Relaxed structures: CsLaSi4

Films of CsLaSi4 with (110) faces were cut to different thicknesses. Each has the bulk's composition, and bare surfaces. Indices refer to the conventional cell of the ordered crystal (C2221). The in-plane lattice was held at the bulk's, and all atoms relaxed.

The (110) surface of CsLaSi4 (C2221), 6.7 Å film, relaxed in PBEsol (GPAW):
12
Lattice="6.438 0 0 0 6.6759 0 0 0 18.3722" pbc="T T F"
Cs 4.704 4.369 5.907
Si 1.613 5.95 7.117
Si 3.436 0.792 7.398
Si 1.72 3.754 7.992
La 6.294 1.436 8.468
Si 6.376 4.981 9.068
Si 3.157 2.23 9.304
La 3.075 5.774 9.904
Si 4.939 3.457 10.38
Si 0.217 6.419 10.974
Si 4.832 1.261 11.255
Cs 1.485 2.841 12.465
